Relaxed structures: HfZrS2Te2

Sheets with different numbers of (100) layers were taken from layered HfZrS2Te2, stacked as in the bulk. Indices refer to the conventional cell of the ordered crystal (C2/m). Each sheet stands free in vacuum, and its atoms and in-plane lattice relaxed.

HfZrS2Te2 (C2/m), relaxed in rVV10:
{"group": "C2/m", "cell": {"a": 14.315, "b": 3.813, "c": 6.617, "beta": 112.11}, "sites": [["Hf", "2a", 0, 0, 0], ["S", "4i", 0.1024, 0, 0.7551], ["Te", "4i", 0.1445, 0.5, 0.2799], ["Zr", "2d", 0, 0.5, 0.5]]}

A sheet of HfZrS2Te2 (C2/m), 1 layer, relaxed in r2SCAN+D3(BJ):
6
Lattice="6.577 0 0 0 3.8048 0 0 0 16.8328" pbc="T T F"
Te 5.509 1.902 6.54
S 2.159 0 7.086
Hf 0 0 8.416
Zr 3.288 1.902 8.416
S 4.418 0 9.747
Te 1.068 1.902 10.293

A sheet of HfZrS2Te2 (C2/m), 1 layer, relaxed in rVV10:
6
Lattice="6.6318 0 0 0 3.8106 0 0 0 16.8328" pbc="T T F"
Te 5.548 1.905 6.497
S 2.174 0 7.065
Hf 0 0 8.416
Zr 3.316 1.905 8.416
S 4.458 0 9.768
Te 1.084 1.905 10.336

A sheet of HfZrS2Te2 (C2/m), 2 layers, relaxed in r2SCAN+D3(BJ):
12
Lattice="6.5698 0 0 0 3.7993 0 0 0 23.4671" pbc="T T F"
Te 5.534 1.9 6.533
S 2.197 0 7.087
Hf 0.037 0 8.413
Zr 3.326 1.9 8.416
S 4.454 0 9.755
Te 1.097 1.9 10.282
Te 2.802 0 13.185
S 6.014 1.9 13.712
Zr 0.573 0 15.051
Hf 3.862 1.9 15.054
S 1.701 1.9 16.38
Te 4.934 0 16.935

A sheet of HfZrS2Te2 (C2/m), 2 layers, relaxed in rVV10:
12
Lattice="6.6249 0 0 0 3.8113 0 0 0 23.4671" pbc="T T F"
Te 5.568 1.906 6.49
S 2.207 0 7.067
Hf 0.03 0 8.414
Zr 3.348 1.906 8.414
S 4.486 0 9.779
Te 1.102 1.906 10.326
Te 2.829 0 13.142
S 6.07 1.906 13.689
Zr 0.584 0 15.053
Hf 3.901 1.906 15.053
S 1.724 1.906 16.4
Te 4.988 0 16.978

A sheet of HfZrS2Te2 (C2/m), 3 layers, relaxed in r2SCAN+D3(BJ):
18
Lattice="6.567 0 0 0 3.7976 0 0 0 30.1013" pbc="T T F"
Te 5.554 1.899 6.539
S 2.219 0 7.094
Hf 0.059 0 8.421
Zr 3.347 1.899 8.424
S 4.475 0 9.764
Te 1.119 1.899 10.29
Te 2.833 0 13.179
S 6.052 1.899 13.714
Zr 0.613 0 15.051
Hf 3.897 1.899 15.051
S 1.742 1.899 16.387
Te 4.961 0 16.922
Te 0.108 1.899 19.812
S 3.319 0 20.338
Hf 1.167 0 21.68
Zr 4.446 1.899 21.678
S 5.575 0 23.007
Te 2.24 1.899 23.562

A sheet of HfZrS2Te2 (C2/m), 3 layers, relaxed in rVV10:
18
Lattice="6.622 0 0 0 3.8115 0 0 0 30.1013" pbc="T T F"
Te 5.604 1.906 6.481
S 2.245 0 7.06
Hf 0.07 0 8.407
Zr 3.386 1.906 8.406
S 4.523 0 9.771
Te 1.139 1.906 10.318
Te 2.855 0 13.135
S 6.103 1.906 13.691
Zr 0.618 0 15.051
Hf 3.929 1.906 15.051
S 1.756 1.906 16.41
Te 5.004 0 16.966
Te 0.098 1.906 19.784
S 3.336 0 20.33
Hf 1.167 0 21.694
Zr 4.473 1.906 21.695
S 5.614 0 23.042
Te 2.255 1.906 23.621
